Relaxed structures: Hf2CrMn3

In Hf2CrMn3, one Mn atom in 12 was replaced by Ti, Fe or Re. All runs used one cell of 24 atoms, in which the atoms and the lattice relaxed.

Hf2CrMn3 (R-3m), spin-polarized, relaxed in r2SCAN (doubtful):
{"group": "R-3m", "cell": {"a": 5.19, "c": 11.985}, "sites": [["Cr", "3a", 0, 0, 0], ["Hf", "6c", 0, 0, 0.3755], ["Mn", "9d", 0, 0.5, 0.5]]}

Ti substituting for Mn in Hf2CrMn3 (R-3m), 1 in 12, spin-polarized, relaxed in r2SCAN (doubtful):
{"group": "C2/m", "cell": {"a": 10.101, "b": 10.452, "c": 7.245, "beta": 92.88}, "sites": [["Cr", "4h", 0, 0.2507, 0.5], ["Cr", "4i", 0.244, 0, 0.9979], ["Hf", "4i", 0.1252, 0, 0.375], ["Hf", "4i", 0.128, 0.5, 0.3802], ["Hf", "8j", 0.1257, 0.2472, 0.126], ["Mn", "2a", 0, 0, 0], ["Mn", "4f", 0.25, 0.25, 0.5], ["Mn", "8j", 0.1243, 0.1248, 0.7484], ["Mn", "8j", 0.1257, 0.3733, 0.7525], ["Ti", "2b", 0, 0.5, 0]]}

Ti substituting for Mn in Hf2CrMn3 (R-3m), 1 in 12, spin-polarized, relaxed in PBEsol:
{"group": "C2/m", "cell": {"a": 9.745, "b": 9.947, "c": 6.934, "beta": 91.53}, "sites": [["Cr", "4h", 0, 0.2497, 0.5], ["Cr", "4i", 0.2407, 0, 0.9982], ["Hf", "4i", 0.1225, 0, 0.3761], ["Hf", "4i", 0.127, 0.5, 0.3801], ["Hf", "8j", 0.1268, 0.2474, 0.1273], ["Mn", "2a", 0, 0, 0], ["Mn", "4f", 0.25, 0.25, 0.5], ["Mn", "8j", 0.1244, 0.1258, 0.7486], ["Mn", "8j", 0.1271, 0.3737, 0.7461], ["Ti", "2b", 0, 0.5, 0]]}

Fe substituting for Mn in Hf2CrMn3 (R-3m), 1 in 12, spin-polarized, relaxed in r2SCAN (doubtful):
{"group": "C2/m", "cell": {"a": 9.974, "b": 10.363, "c": 7.165, "beta": 92.68}, "sites": [["Cr", "4h", 0, 0.2504, 0.5], ["Cr", "4i", 0.25, 0.5, 0.0017], ["Fe", "2b", 0, 0.5, 0], ["Hf", "4i", 0.1252, 0.5, 0.3752], ["Hf", "4i", 0.1258, 0, 0.375], ["Hf", "8j", 0.1245, 0.2495, 0.1243], ["Mn", "2a", 0, 0, 0], ["Mn", "4f", 0.25, 0.25, 0.5], ["Mn", "8j", 0.1236, 0.3752, 0.7531], ["Mn", "8j", 0.125, 0.1252, 0.75]]}

Fe substituting for Mn in Hf2CrMn3 (R-3m), 1 in 12, spin-polarized, relaxed in PBEsol:
{"group": "C2/m", "cell": {"a": 9.667, "b": 9.913, "c": 6.92, "beta": 92.57}, "sites": [["Cr", "4h", 0, 0.2502, 0.5], ["Cr", "4i", 0.2482, 0, 0.9998], ["Fe", "2b", 0, 0.5, 0], ["Hf", "4i", 0.1239, 0, 0.3742], ["Hf", "4i", 0.1239, 0.5, 0.374], ["Hf", "8j", 0.1258, 0.2502, 0.1254], ["Mn", "2a", 0, 0, 0], ["Mn", "4f", 0.25, 0.25, 0.5], ["Mn", "8j", 0.1252, 0.3754, 0.7508], ["Mn", "8j", 0.1253, 0.1252, 0.75]]}

Re substituting for Mn in Hf2CrMn3 (R-3m), 1 in 12, spin-polarized, relaxed in r2SCAN (doubtful):
{"group": "C2/m", "cell": {"a": 10.016, "b": 10.378, "c": 7.211, "beta": 93.13}, "sites": [["Cr", "4h", 0, 0.2499, 0.5], ["Cr", "4i", 0.2475, 0, 0.9969], ["Hf", "4i", 0.1252, 0, 0.3741], ["Hf", "4i", 0.126, 0.5, 0.3763], ["Hf", "8j", 0.1247, 0.2498, 0.1246], ["Mn", "2a", 0, 0, 0], ["Mn", "4f", 0.25, 0.25, 0.5], ["Mn", "8j", 0.1246, 0.1251, 0.7499], ["Mn", "8j", 0.1257, 0.3742, 0.7489], ["Re", "2b", 0, 0.5, 0]]}

Re substituting for Mn in Hf2CrMn3 (R-3m), 1 in 12, spin-polarized, relaxed in PBEsol:
{"group": "C2/m", "cell": {"a": 9.706, "b": 9.992, "c": 6.941, "beta": 91.8}, "sites": [["Cr", "4h", 0, 0.2492, 0.5], ["Cr", "4i", 0.2427, 0, 0.9975], ["Hf", "4i", 0.1238, 0, 0.3743], ["Hf", "4i", 0.1262, 0.5, 0.3776], ["Hf", "8j", 0.1264, 0.2486, 0.1271], ["Mn", "2a", 0, 0, 0], ["Mn", "4f", 0.25, 0.25, 0.5], ["Mn", "8j", 0.1242, 0.1251, 0.7487], ["Mn", "8j", 0.1264, 0.373, 0.7459], ["Re", "2b", 0, 0.5, 0]]}
